Relaxed structures: SrLa2RuO6

In SrLa2RuO6, one O atom in 24 was replaced by N, F or Cl. All runs used one cell of 40 atoms, in which the atoms and the lattice relaxed.

SrLa2RuO6 (R-3), spin-polarized, relaxed in HSE06:
{"group": "R-3", "cell": {"a": 6.093, "c": 13.737}, "sites": [["La", "6c", 0, 0, 0.2259], ["O", "18f", 0.0253, 0.2809, 0.0837], ["Ru", "3a", 0, 0, 0], ["Sr", "3b", 0, 0, 0.5]]}

N substituting for O in SrLa2RuO6 (R-3), 1 in 24, spin-polarized, relaxed in HSE06:
40
Lattice="-6.0805 3.5192 -4.5711 6.1285 3.5088 -4.644 0.0331 -7.0053 -4.59" pbc="T T T"
Ru 0.08 0.024 -13.78
Sr -2.997 -1.709 -11.449
La 0.088 0.046 -10.648
O 2.451 0.302 -10.431
O -1.366 1.928 -10.351
O -0.869 -2.124 -10.338
Ru 3.018 1.741 -9.177
N 1.502 1.6 -8.173
O -1.583 -3.669 -8.073
O 4.508 -3.637 -8.074
O 0.756 -2.015 -8.058
O -2.068 0.447 -8.053
O -5.355 -2.014 -7.987
O 4.016 0.44 -8.039
O -2.332 3.29 -8.046
O 0.962 5.69 -8.023
La -2.974 -1.75 -7.741
La 3.091 -1.731 -7.728
La 0 3.55 -7.712
Sr -6.054 0.013 -6.874
Sr 0.027 0.004 -6.876
La 0.016 -3.474 -6.098
La -3.01 1.772 -6.094
La 3.112 1.76 -5.998
O 2.377 -3.204 -5.769
O -1.377 -1.645 -5.832
O -3.897 -0.414 -5.78
O 2.155 -0.393 -5.774
O 5.458 2.006 -5.762
O -0.678 2.054 -5.791
O 1.674 3.646 -5.765
O -0.895 -5.668 -5.737
O -4.431 3.655 -5.699
Ru 3.077 -1.734 -4.622
Ru 0.03 3.511 -4.618
O 1.438 -1.871 -3.455
O 0.956 2.144 -3.481
O -2.336 -0.333 -3.383
La 0.012 -0.004 -3.08
Sr -3.041 1.739 -2.3

N substituting for O in SrLa2RuO6 (R-3), 1 in 24, spin-polarized, relaxed in PBEsol:
40
Lattice="-6.0639 3.5135 -4.5167 6.1053 3.5043 -4.5791 0.0287 -6.9894 -4.5261" pbc="T T T"
Ru 0.069 0.03 -13.594
La 0.083 0.053 -10.478
O 2.439 0.294 -10.307
O -0.894 -2.112 -10.189
O -1.359 1.943 -10.212
Ru 3.01 1.743 -9.066
O -1.59 -3.671 -7.959
O 4.489 -3.628 -7.951
O -2.05 0.44 -7.951
N 1.473 1.59 -8.043
O -5.347 -2 -7.876
O 0.742 -1.995 -7.945
O 4.015 0.443 -7.93
O -2.335 3.287 -7.934
O 0.961 5.682 -7.918
La -2.972 -1.746 -7.664
La 3.075 -1.718 -7.627
La 0.006 3.528 -7.624
Sr 3.075 -5.216 -6.794
Sr -6.04 0.017 -6.785
Sr 0.021 0.009 -6.778
La 0.012 -3.467 -6.008
La -3.005 1.77 -6.015
La 3.083 1.759 -5.929
O -1.386 -1.638 -5.761
O -0.909 -5.651 -5.655
O 2.369 -3.211 -5.694
O -3.898 -0.408 -5.722
O 2.13 -0.391 -5.693
O -0.677 2.045 -5.712
O 5.434 2.003 -5.687
O 1.67 3.657 -5.689
O -4.414 3.664 -5.627
Ru 3.065 -1.732 -4.557
Ru 0.026 3.51 -4.557
O 1.419 -1.878 -3.412
O 0.963 2.143 -3.435
O -2.329 -0.317 -3.343
La 0.01 -0.001 -3.046
Sr -3.033 1.737 -2.276

N substituting for O in SrLa2RuO6 (R-3), 1 in 24, spin-polarized, relaxed in r2SCAN:
40
Lattice="-6.101 3.5335 -4.5546 6.1432 3.5236 -4.6188 0.0298 -7.0289 -4.5651" pbc="T T T"
Ru 0.07 0.028 -13.713
Sr -3.012 -1.712 -11.396
La 0.081 0.05 -10.567
O 2.456 0.303 -10.385
O -0.9 -2.121 -10.271
O -1.365 1.952 -10.296
Ru 3.023 1.751 -9.134
N 1.49 1.602 -8.118
O -1.6 -3.695 -8.038
O 4.503 -3.659 -8.038
O -5.379 -2.006 -7.957
O 0.75 -2.004 -8.017
O -2.058 0.442 -8.023
O 4.038 0.447 -8.007
O -2.35 3.318 -8.017
O 0.971 5.709 -7.99
La -2.985 -1.754 -7.748
La 3.093 -1.731 -7.71
La 0 3.557 -7.703
Sr -6.076 0.015 -6.845
Sr 0.022 0.008 -6.838
La 0.009 -3.482 -6.041
La -3.021 1.778 -6.05
La 3.108 1.77 -5.93
O -1.386 -1.645 -5.807
O -3.921 -0.417 -5.76
O -0.681 2.055 -5.762
O -0.917 -5.682 -5.702
O 2.384 -3.229 -5.731
O 2.141 -0.387 -5.739
O 5.471 2.002 -5.726
O -4.436 3.681 -5.668
O 1.686 3.682 -5.726
Ru 3.084 -1.74 -4.598
Ru 0.028 3.528 -4.597
O 0.977 2.149 -3.478
O 1.427 -1.889 -3.445
O -2.347 -0.323 -3.375
La 0.011 -0.002 -3.085
Sr -3.051 1.747 -2.295

F substituting for O in SrLa2RuO6 (R-3), 1 in 24, spin-polarized, relaxed in HSE06:
40
Lattice="-6.1243 3.4941 -4.5548 6.1471 3.4898 -4.5887 0.0151 -7.0457 -4.6202" pbc="T T T"
Ru 0.04 -0.06 -13.756
La 0.04 -0.052 -10.671
O -0.903 -2.222 -10.392
O 2.37 0.212 -10.36
O -1.382 1.849 -10.296
O 4.51 -3.706 -8.066
O 0.735 -2.047 -8.09
O -1.599 -3.676 -8.046
O -5.41 -2.058 -8.042
O -2.103 0.406 -8.009
O 4.024 0.353 -7.952
F 1.316 1.567 -8.038
O -2.375 3.275 -8.039
O 0.955 5.652 -7.966
La 3.093 -1.772 -7.713
La -0.077 3.576 -7.669
La -3.045 -1.792 -7.624
Sr 3.05 -5.277 -6.862
Sr 3.084 5.217 -6.872
Sr -0.011 -0.061 -6.841
La 0.02 -3.554 -6.099
La -3.066 1.718 -6.07
La 3.191 1.715 -6.004
O -0.926 -5.724 -5.772
O 2.378 -3.232 -5.76
O -3.974 -0.422 -5.772
O 2.154 -0.413 -5.791
O 1.641 3.553 -5.774
O -1.331 -1.675 -5.74
O -0.71 2.002 -5.737
O 5.492 1.953 -5.692
O -4.493 3.609 -5.702
Ru -3.008 -1.787 -4.601
Ru 3.086 -1.754 -4.616
Ru 0.018 3.483 -4.592
O 1.447 -1.877 -3.468
O -2.321 -0.318 -3.355
O 0.944 2.152 -3.423
La -0.001 -0.011 -3.109
Sr 0.03 -3.53 -2.339

F substituting for O in SrLa2RuO6 (R-3), 1 in 24, spin-polarized, relaxed in PBEsol:
40
Lattice="-6.1114 3.4782 -4.4691 6.1407 3.4682 -4.5157 0.0232 -7.0312 -4.5579" pbc="T T T"
Sr -3.05 -1.801 -11.23
La 0.045 -0.07 -10.513
O -0.906 -2.219 -10.225
O 2.4 0.195 -10.167
O -1.363 1.827 -10.144
Ru 0.029 6.944 -8.982
O 4.487 -3.723 -7.965
O -1.608 -3.672 -7.916
O -5.396 -2.038 -7.916
O 0.732 -2.046 -7.943
O -2.083 0.376 -7.864
F 1.349 1.537 -7.926
O -2.364 3.277 -7.91
O 4.028 0.357 -7.846
O 0.974 5.617 -7.811
La -3.046 -1.794 -7.557
La 3.088 -1.792 -7.589
La -0.063 3.551 -7.538
Sr 3.084 5.191 -6.753
Sr -0.002 -0.071 -6.739
La 0.038 -3.571 -6.01
La -3.047 1.712 -5.966
La 3.186 1.697 -5.85
O -0.926 -5.712 -5.718
O 2.381 -3.261 -5.666
O -3.969 -0.453 -5.663
O 2.144 -0.411 -5.716
O -0.693 1.975 -5.651
O 1.664 3.536 -5.671
O -1.333 -1.651 -5.599
O 5.49 1.914 -5.614
O -4.462 3.594 -5.592
Ru -2.98 -1.782 -4.536
Ru 3.086 -1.758 -4.547
Ru 0.02 3.466 -4.509
O 1.443 -1.884 -3.4
O 0.963 2.128 -3.356
O -2.345 -0.31 -3.334
La 0.004 -0.019 -3.058
Sr 0.031 -3.521 -2.306

F substituting for O in SrLa2RuO6 (R-3), 1 in 24, spin-polarized, relaxed in r2SCAN:
40
Lattice="-6.1497 3.5001 -4.5248 6.1693 3.497 -4.5531 0.0124 -7.0705 -4.5958" pbc="T T T"
Ru 0.031 -0.074 -13.667
Sr -3.091 -1.799 -11.337
La 0.035 -0.067 -10.576
O -0.926 -2.238 -10.328
O 2.376 0.19 -10.276
O -1.379 1.855 -10.223
O 0.727 -2.04 -8.051
O -1.619 -3.701 -7.999
O 4.51 -3.737 -8.023
O -5.44 -2.057 -8.004
O -2.106 0.394 -7.955
F 1.318 1.559 -7.983
O -2.394 3.298 -7.995
O 4.056 0.346 -7.912
O 0.971 5.659 -7.907
La 3.101 -1.781 -7.692
La -0.08 3.583 -7.652
La -3.063 -1.806 -7.599
Sr -6.121 -0.042 -6.85
Sr -0.012 -0.064 -6.806
Sr 3.094 5.227 -6.822
La 0.016 -3.571 -6.034
La -3.08 1.715 -6.001
La 3.195 1.717 -5.927
O 2.147 -0.413 -5.758
O -0.948 -5.742 -5.741
O 2.388 -3.257 -5.719
O -1.33 -1.671 -5.687
O -4.015 -0.431 -5.714
O -0.707 1.987 -5.693
O -4.505 3.619 -5.659
O 1.655 3.571 -5.733
O 5.516 1.934 -5.64
Ru -3.019 -1.796 -4.57
Ru 3.096 -1.761 -4.587
Ru 0.017 3.49 -4.562
O 1.443 -1.897 -3.447
O 0.965 2.155 -3.403
O -2.33 -0.309 -3.348
La -0.001 -0.014 -3.12

Cl substituting for O in SrLa2RuO6 (R-3), 1 in 24, spin-polarized, relaxed in HSE06:
40
Lattice="-6.1315 3.4556 -4.472 6.3205 3.4613 -4.7223 0.0895 -7.0619 -4.7113" pbc="T T T"
Ru 0.279 -0.137 -13.874
La 0.246 -0.072 -10.781
O 2.697 0.154 -10.616
O -0.772 -2.191 -10.423
O -1.292 1.757 -10.417
Ru 0.182 -3.596 -9.289
Cl 1.341 1.487 -8.443
O 4.737 -3.772 -8.258
O -1.465 -3.732 -8.143
O -5.378 -2.058 -8.071
O 0.874 -2.114 -8.139
O 4.254 0.288 -8.078
O -2.34 3.281 -8.084
O -1.984 0.391 -8.04
O 1.095 5.657 -7.943
La 3.25 -1.797 -7.841
La -2.95 -1.845 -7.748
La -0.107 3.708 -7.605
Sr 3.163 -5.269 -7.025
Sr -6.029 -0.095 -6.802
Sr 0.042 -0.163 -6.733
La 0.144 -3.656 -6.159
La -2.979 1.695 -6.128
La 3.393 1.674 -6.114
O -0.856 -5.809 -5.879
O -3.743 -0.477 -5.919
O 2.322 -0.436 -5.948
O 2.514 -3.284 -5.847
O -1.178 -1.834 -5.762
O 5.705 1.869 -5.764
O -0.648 2.015 -5.767
O 1.758 3.516 -5.775
O -4.467 3.575 -5.599
Ru -2.882 -1.855 -4.672
Ru 3.201 -1.777 -4.738
O 1.539 -1.871 -3.553
O -2.26 -0.375 -3.354
O 0.96 2.095 -3.423
La 0.04 -0.052 -3.07
Sr -3.068 1.682 -2.275

Cl substituting for O in SrLa2RuO6 (R-3), 1 in 24, spin-polarized, relaxed in PBEsol:
40
Lattice="-6.1275 3.4263 -4.3764 6.3165 3.4184 -4.632 0.1001 -7.0483 -4.661" pbc="T T T"
Ru 0.288 -0.193 -13.633
La 0.243 -0.122 -10.59
O 2.717 0.087 -10.401
O -0.795 -2.215 -10.239
O -1.279 1.716 -10.239
Ru 0.189 -3.609 -9.142
Cl 1.356 1.463 -8.295
O 4.727 -3.797 -8.142
O -1.467 -3.75 -8.015
O 0.866 -2.112 -7.989
O -5.367 -2.044 -7.952
O -2.349 3.263 -7.963
O -1.946 0.34 -7.886
O 4.287 0.268 -7.947
La -2.943 -1.858 -7.679
La 3.242 -1.818 -7.739
O 1.103 5.597 -7.742
La -0.108 3.665 -7.467
Sr 3.174 -5.281 -6.945
Sr -6.012 -0.121 -6.667
Sr 0.048 -0.197 -6.603
La 0.168 -3.689 -6.053
La 3.39 1.626 -5.969
La -2.956 1.664 -6.026
O 2.322 -0.452 -5.894
O -0.873 -5.798 -5.828
O -3.736 -0.515 -5.833
O 2.537 -3.331 -5.75
O -0.634 1.974 -5.671
O -1.194 -1.863 -5.648
O 5.706 1.805 -5.648
O 1.773 3.483 -5.641
O -4.44 3.538 -5.471
Ru 3.207 -1.793 -4.677
Ru -2.867 -1.867 -4.605
O 1.534 -1.884 -3.513
O -2.279 -0.375 -3.344
O 0.962 2.062 -3.345
La 0.039 -0.071 -2.991
Sr -3.068 1.667 -2.238

Cl substituting for O in SrLa2RuO6 (R-3), 1 in 24, spin-polarized, relaxed in r2SCAN:
40
Lattice="-6.1645 3.4461 -4.4297 6.3531 3.4493 -4.6777 0.0906 -7.0896 -4.7041" pbc="T T T"
Ru 0.276 -0.185 -13.775
La 0.242 -0.124 -10.674
O 2.715 0.093 -10.522
O -0.811 -2.23 -10.349
O -1.297 1.729 -10.344
Ru 0.181 -3.626 -9.233
Cl 1.356 1.49 -8.373
O 4.749 -3.827 -8.222
O -1.48 -3.778 -8.102
O 0.867 -2.11 -8.101
O -2.371 3.288 -8.052
O -5.416 -2.063 -8.046
O 4.315 0.261 -8.031
O -1.965 0.359 -7.983
La 3.264 -1.814 -7.841
O 1.104 5.64 -7.841
La -2.959 -1.872 -7.74
La -0.127 3.704 -7.562
Sr 3.173 -5.302 -6.997
Sr 0.046 -0.19 -6.683
Sr -6.052 -0.125 -6.737
La 0.145 -3.699 -6.084
La -2.982 1.667 -6.069
La 3.411 1.65 -6.03
O -0.888 -5.842 -5.867
O -3.762 -0.506 -5.897
O 2.331 -0.452 -5.941
O 2.536 -3.332 -5.801
O -1.189 -1.87 -5.732
O 5.741 1.822 -5.691
O -0.643 1.984 -5.715
O 1.78 3.523 -5.697
O -4.48 3.562 -5.534
Ru 3.218 -1.798 -4.723
Ru -2.891 -1.88 -4.648
O 1.539 -1.897 -3.552
O -2.272 -0.373 -3.361
O 0.97 2.087 -3.381
La 0.036 -0.062 -3.059
Sr -3.088 1.674 -2.267
